Magnetic moments of Ba3CrO4F (I4/mcm)

The starting structure is that of Sr3AlO4F (I4/mcm), with Al replaced by Cr, and Sr replaced by Ba.

VASP relaxed the atoms and the lattice in PBE+U, with PBE PAW potentials (O, F, Cr_pv, Ba_sv_GW), a 520 eV cutoff, Gaussian smearing of 0.05 eV, U = 3.7 eV on Cr d and 4×4×4 k-points along the computed cell's own vectors. r2SCAN was run once at that geometry, with no U, from the same starting spins. Its potential for Cr has the 3p shell in the core. The spins are collinear and spin–orbit coupling is left out, so no moment has an orbital part. An atom's moment is the part within a sphere round it, so the atoms' moments needn't add up to the cell's. In a test, such moments on V to Ni lay typically 0.2 to 0.4 μB from measured ordered moments. In a test, a search of spin orders like the one below ended with antiparallel spins for three in four known antiferromagnets, and with parallel ones for seven in eight ferromagnets.

Computing times, on virtual CPUs of a shared server
Method | k-points | Work | Runs | Total CPU time
PBE+U (VASP) | 4×4×4 | 1 cell of 18 atoms, relaxed | 5 | 3.3 h
r2SCAN (VASP) | 4×4×4 | 1 cell of 18 atoms, fixed geometry | 1 | 1.7 h
A total includes any relaxation, mostly from another method's geometry, and further runs for band edges, spin states, other properties or references, whose cells and meshes can differ.

The PBE+U formation energy is against the pure elements, each relaxed by the same method but with no U on Cr. It includes the fitted corrections of Wang et al. (2021) that the Materials Project uses: −0.687 eV for each O, −0.462 eV for each F and −1.999 eV for each Cr. In a test on known compounds, such values lay typically 0.05 eV per atom from measured enthalpies, and over 0.18 in one case of ten. It doesn't show whether the crystal is stable against other compounds.

The crystal is tetragonal (I4/mcm). Its 18-atom cell in extended XYZ format, in Å:
18
Lattice="-3.6138 3.6138 6.1174 3.6138 -3.6138 6.1174 3.6138 3.6138 -6.1174" pbc="T T T"
O -0.997 2.617 1.754
O 2.617 -0.997 4.363
O 4.611 0.997 4.363
O -0.997 4.611 4.363
O 0.997 2.617 4.363
O 4.611 -0.997 1.754
O 2.617 0.997 1.754
O 0.997 4.611 1.754
F 0 0 6.117
F 0 0 0
Cr 0 3.614 3.059
Cr 3.614 0 3.059
Ba -1.217 2.397 6.117
Ba 1.217 2.397 0
Ba 2.397 1.217 6.117
Ba 4.831 1.217 0
Ba 0 0 3.059
Ba 0 0 9.176

Spin moments in μB, in the same order of atoms:
PBE+U: −0.02 0.02 0.02 −0.02 −0.02 0.02 0.02 −0.02 0.00 0.00 2.84 −2.84 0.00 0.00 0.00 0.00 0.00 0.00
r2SCAN: 0.00 0.00 0.00 0.00 0.00 0.00 0.00 0.00 0.00 0.00 2.72 −2.72 0.00 0.00 0.00 0.00 0.00 0.00

Net spin moment of the 18-atom cell: PBE+U gives 0.00 μB, r2SCAN gives 0.00 μB
Formation energy: PBE+U gives −2.947 eV/atom
Volume: PBE+U gives 17.75 Å³ per atom

In PBE+U the state given has antiparallel spins that cancel, and a gap at the computed k-points. Its spins started with sizes of 4 μB on Cr. The crystal was first relaxed from a start with parallel spins, and one other pattern of signs was then tried at that geometry. That lay 7 meV per atom of Cr below the first state, so it was relaxed in its turn and is the one given. The first had parallel spins, with a net moment of 6.00 μB for this cell. So small a difference leaves the true order open. The relaxation kept the symmetry of the atoms and their starting spins. Any distortions of under 0.02 Å were then averaged out.